Relaxed structures: Sr4PbS5

In Sr4PbS5, every S atom was replaced by Se or Te. Each began in the structure of Sr4PbS5, and the atoms and the lattice relaxed within its symmetry.

Sr4PbS5 (I4/m), relaxed in r2SCAN (our DFT code):
{"group": "I4/m", "cell": {"a": 9.542, "c": 6.024}, "sites": [["Pb", "2a", 0, 0, 0], ["S", "2b", 0, 0, 0.5], ["S", "8h", 0.1004, 0.6987, 0], ["Sr", "8h", 0.1014, 0.7008, 0.5]]}

Sr4PbS5 (I4/m), relaxed in LDA (GPAW):
{"group": "I4/m", "cell": {"a": 9.337, "c": 5.894}, "sites": [["Pb", "2a", 0, 0, 0], ["S", "2b", 0, 0, 0.5], ["S", "8h", 0.1004, 0.6987, 0], ["Sr", "8h", 0.1014, 0.7009, 0.5]]}

Sr4PbS5 (I4/m), relaxed in mBEEF (VASP):
{"group": "I4/m", "cell": {"a": 9.591, "c": 6.054}, "sites": [["Pb", "2a", 0, 0, 0], ["S", "2b", 0, 0, 0.5], ["S", "8h", 0.1001, 0.6992, 0], ["Sr", "8h", 0.1015, 0.701, 0.5]]}

Sr4PbS5 (I4/m), relaxed in rev-vdW-DF2 (CP2K):
{"group": "I4/m", "cell": {"a": 9.566, "c": 6.04}, "sites": [["Pb", "2a", 0, 0, 0], ["S", "2b", 0, 0, 0.5], ["S", "8h", 0.1013, 0.6967, 0], ["Sr", "8h", 0.1019, 0.7007, 0.5]]}

Sr4PbSe5 (I4/m), relaxed in r2SCAN (our DFT code):
{"group": "I4/m", "cell": {"a": 9.901, "c": 6.249}, "sites": [["Pb", "2a", 0, 0, 0], ["Se", "2b", 0, 0, 0.5], ["Se", "8h", 0.0999, 0.6998, 0], ["Sr", "8h", 0.1012, 0.7008, 0.5]]}

Sr4PbSe5 (I4/m), relaxed in LDA (GPAW):
{"group": "I4/m", "cell": {"a": 9.68, "c": 6.108}, "sites": [["Pb", "2a", 0, 0, 0], ["Se", "2b", 0, 0, 0.5], ["Se", "8h", 0.1, 0.6998, 0], ["Sr", "8h", 0.1011, 0.7008, 0.5]]}

Sr4PbSe5 (I4/m), relaxed in mBEEF (VASP):
{"group": "I4/m", "cell": {"a": 9.954, "c": 6.278}, "sites": [["Pb", "2a", 0, 0, 0], ["Se", "2b", 0, 0, 0.5], ["Se", "8h", 0.0995, 0.7003, 0], ["Sr", "8h", 0.1014, 0.701, 0.5]]}

Sr4PbSe5 (I4/m), relaxed in rev-vdW-DF2 (CP2K):
{"group": "I4/m", "cell": {"a": 9.932, "c": 6.269}, "sites": [["Pb", "2a", 0, 0, 0], ["Se", "2b", 0, 0, 0.5], ["Se", "8h", 0.1007, 0.6978, 0], ["Sr", "8h", 0.1018, 0.7008, 0.5]]}

Sr4PbTe5 (I4/m), relaxed in PBEsol (our DFT code):
{"group": "I4/m", "cell": {"a": 10.413, "c": 6.569}, "sites": [["Pb", "2a", 0, 0, 0], ["Sr", "8h", 0.1002, 0.7005, 0.5], ["Te", "2b", 0, 0, 0.5], ["Te", "8h", 0.099, 0.7024, 0]]}

Sr4PbTe5 (I4/m), relaxed in LDA (GPAW):
{"group": "I4/m", "cell": {"a": 10.296, "c": 6.495}, "sites": [["Pb", "2a", 0, 0, 0], ["Sr", "8h", 0.1, 0.7004, 0.5], ["Te", "2b", 0, 0, 0.5], ["Te", "8h", 0.0991, 0.7026, 0]]}

Sr4PbTe5 (I4/m), relaxed in mBEEF (VASP):
{"group": "I4/m", "cell": {"a": 10.622, "c": 6.694}, "sites": [["Pb", "2a", 0, 0, 0], ["Sr", "8h", 0.1005, 0.7009, 0.5], ["Te", "2b", 0, 0, 0.5], ["Te", "8h", 0.0982, 0.7034, 0]]}

Sr4PbTe5 (I4/m), relaxed in rev-vdW-DF2 (CP2K):
{"group": "I4/m", "cell": {"a": 10.532, "c": 6.645}, "sites": [["Pb", "2a", 0, 0, 0], ["Sr", "8h", 0.1015, 0.7007, 0.5], ["Te", "2b", 0, 0, 0.5], ["Te", "8h", 0.1, 0.6992, 0]]}

Sr4PbSe5 (I4/m), held on the lattice of Sr4PbS5, relaxed in r2SCAN (our DFT code):
{"group": "I4/m", "cell": {"a": 9.542, "c": 6.024}, "sites": [["Pb", "2a", 0, 0, 0], ["Se", "2b", 0, 0, 0.5], ["Se", "8h", 0.1001, 0.6992, 0], ["Sr", "8h", 0.1011, 0.7007, 0.5]]}

Sr4PbSe5 (I4/m), held on the lattice of Sr4PbS5, relaxed in PBEsol (our DFT code):
{"group": "I4/m", "cell": {"a": 9.427, "c": 5.951}, "sites": [["Pb", "2a", 0, 0, 0], ["Se", "2b", 0, 0, 0.5], ["Se", "8h", 0.1003, 0.6988, 0], ["Sr", "8h", 0.1012, 0.7007, 0.5]]}

Sr4PbSe5 (I4/m), held on the lattice of Sr4PbS5, relaxed in LDA (GPAW):
{"group": "I4/m", "cell": {"a": 9.337, "c": 5.894}, "sites": [["Pb", "2a", 0, 0, 0], ["Se", "2b", 0, 0, 0.5], ["Se", "8h", 0.1002, 0.699, 0], ["Sr", "8h", 0.1011, 0.7007, 0.5]]}

Sr4PbSe5 (I4/m), held on the lattice of Sr4PbS5, relaxed in mBEEF (VASP):
{"group": "I4/m", "cell": {"a": 9.591, "c": 6.054}, "sites": [["Pb", "2a", 0, 0, 0], ["Se", "2b", 0, 0, 0.5], ["Se", "8h", 0.0996, 0.7, 0], ["Sr", "8h", 0.101, 0.7008, 0.5]]}

Sr4PbSe5 (I4/m), held on the lattice of Sr4PbS5, relaxed in rev-vdW-DF2 (CP2K):
{"group": "I4/m", "cell": {"a": 9.566, "c": 6.04}, "sites": [["Pb", "2a", 0, 0, 0], ["Se", "2b", 0, 0, 0.5], ["Se", "8h", 0.1007, 0.6974, 0], ["Sr", "8h", 0.1018, 0.7008, 0.5]]}
